Orthorhombic TaMoIr2 from first principles

The starting structure is a calculated one from the Alexandria database (agm003180930).

Method
Our DFT code relaxed the cell in r2SCAN, with our DFT code's soft PAW datasets, plane waves to 500 eV, Gaussian smearing of 0.1 eV. A copy was also relaxed with PBEsol (our DFT code).

Computing times, on virtual CPUs of a shared AMD EPYC server
Method | k-points | One run
r2SCAN (our DFT code) | 9×9×14 | 65 s on 1 CPU
PBEsol (our DFT code) | 9×9×14 | 40 s on 1 CPU
r2SCAN+SOC (VASP) | 9×9×14 | not given
MS-B86bl (VASP) | 9×9×14 | not given
HSE06 (our DFT code) | 7×7×11 | 40 s on 4 CPUs
PBEsol+DMFT (w2dynamics) | 16×10×10 | not given
One run is the wall time to compute the 4-atom cell from scratch, at fixed geometry with those k-points, plus any analysis of its bands, orbitals and charges, which differs between methods. DMFT's k-points and times are for primitive cells, which can have fewer atoms, and one run covers its bands and all the iterations of its loop.

The plasma energy is the unscreened one, from the bands' slopes on the Fermi surface, which was sampled on a fine grid of its own, and not on the k-mesh. It is not the plasmon's energy, which is shifted by transitions between bands. Among metals that have been measured, Drude fits to optical data mostly come within 10% of such values for simple and noble metals. They are up to about 40% lower for transition metals and their compounds, and lower still for strongly correlated ones. The mean over directions is a root mean square. Spin-orbit coupling can matter with Ir and Ta: in tests on metals with 5d elements, it lowered the plasma energy by 5% typically and 17% at most. The resistivity is only the part that phonons cause in a perfect, ordered crystal, by the Boltzmann equation with harmonic phonons and no thermal expansion. In tests, half of 74 compounds measured 1.1 to 2 times r2SCAN's value, or 1.2 to 2.1 times PBEsol's, in part from their defects. A quarter measured more, carbides often several times as much, and a few about a third less than was computed. Spin-orbit coupling is left out, and can matter with Ir or Ta: in tests with Ta, W, Re, Ir and Pt, leaving it out put the resistivity 4 to 36% low. The mean over directions is the inverse of the mean conductivity, and is near a polycrystal's value.

Structure
The crystal is orthorhombic (Cmmm). Its primitive cell in extended XYZ format, in Å:
4
Lattice="2.7986 -3.8855 0 2.7986 3.8855 0 0 0 2.8092" pbc="T T T"
Mo 2.799 0 0
Ta 0 0 0
Ir 1.399 1.943 1.405
Ir 1.399 -1.943 1.405

Properties
Property | Method and value
Formation energy (eV/atom) | r2SCAN gives −0.484, PBEsol gives −0.452
Volume per atom (Å³) | r2SCAN gives 15.27, PBEsol gives 15.06
Resistivity from phonons at 300 K (mean over directions), in μΩ cm | r2SCAN gives 13.2, PBEsol gives 11.8
Drude plasma energy (mean over directions), in eV | r2SCAN gives 7.07, PBEsol gives 7.17

It has no band gap in r2SCAN, and the states at the Fermi level are mainly Mo d and Ir d. It has none in HSE06 either. Dynamical mean-field theory (PBEsol+DMFT in w2dynamics; U = 3.2 eV and J = 0.53 eV on Mo d) describes the paramagnet at 600 K. Such results depend on U and J. The paramagnet is a Fermi liquid. It has a mass enhancement of 1.0 and no large unscreened d moment.

Stability
At 0 K, r2SCAN finds no imaginary vibration in a supercell of 180 atoms.